Relaxed structures: LiOs2AgO6

In LiOs2AgO6, every Os atom was replaced by Fe or Nb. Each began in the structure of LiOs2AgO6, and the atoms and the lattice relaxed within its symmetry.

LiNb2AgO6 (R32), held on the lattice of LiOs2AgO6, relaxed in PBEsol (VASP):
{"group": "R32", "cell": {"a": 5.284, "c": 13.083}, "sites": [["Ag", "3b", 0, 0, 0.5], ["Li", "3a", 0, 0, 0], ["Nb", "6c", 0, 0, 0.2537], ["O", "9d", 0, 0.6275, 0], ["O", "9e", 0, 0.4184, 0.5]]}
